ZnSc2Zr (P4/mmm)

ZnSc2Zr was built from MgSc2Zr (P4/mmm) by replacing Mg by Zn.

Structure relaxed by r2SCAN in our DFT code. Relaxed separately: PBEsol (our DFT code).

Computing times, on virtual CPUs of a shared AMD EPYC server
Method | k-points | One run
r2SCAN (our DFT code) | 11×11×4 | 23 s on 1 CPU
PBEsol (our DFT code) | 11×11×4 | 13 s on 1 CPU
r2SCAN+SOC (VASP) | 11×11×4 | not given
HSE06 (our DFT code) | 9×9×3 | 38 s on 2 CPUs
HSE12s+SOC (our DFT code) | 9×9×3 | 1.7 min on 6 CPUs
One run is the wall time to compute the 4-atom cell from scratch, at fixed geometry with those k-points, plus any analysis of its bands, orbitals and charges, which differs between methods.

The plasma energy is the unscreened one, from the bands' slopes on the Fermi surface, which was sampled on a fine grid of its own, and not on the k-mesh. It is not the plasmon's energy, which is shifted by transitions between bands. Among metals that have been measured, Drude fits to optical data mostly come within 10% of such values for simple and noble metals. They are up to about 40% lower for transition metals and their compounds, and lower still for strongly correlated ones. The mean over directions is a root mean square. The resistivity is only the part that phonons cause in a perfect, ordered crystal, by the Boltzmann equation with harmonic phonons and no thermal expansion. In tests, half of 74 compounds measured 1.1 to 2 times r2SCAN's value, or 1.2 to 2.1 times PBEsol's, in part from their defects. A quarter measured more, carbides often several times as much, and a few about a third less than was computed. With a mean free path under about 3 nm a real metal's resistivity begins to saturate. That is left out, and may be why PBEsol puts titanium's and vanadium's about 25% high. The mean over directions is the inverse of the mean conductivity, and is near a polycrystal's value.

The crystal is tetragonal (P4/mmm). Its primitive cell in extended XYZ format, in Å:
4
Lattice="3.2374 0 0 0 3.2374 0 0 0 8.0955" pbc="T T T"
Zn 1.619 1.619 0
Sc 0 0 1.782
Sc 0 0 6.314
Zr 1.619 1.619 4.048

Property | r2SCAN | PBEsol
Formation energy (eV/atom) | −0.211 | −0.197
Volume per atom (Å³) | 21.21 | 20.34
Resistivity from phonons at 300 K (mean over directions), in μΩ cm | n/a | 67.8
Drude plasma energy (mean over directions), in eV | 3.30 | 3.40

It has no band gap in r2SCAN, and the states at the Fermi level are mainly Sc d and Zr d. It has none in HSE06 or HSE12s+SOC either.

At 0 K, r2SCAN finds an imaginary vibration in a supercell of 128 atoms, which may only come from too few k-points, though PBEsol finds no imaginary vibration in a supercell of 128 atoms.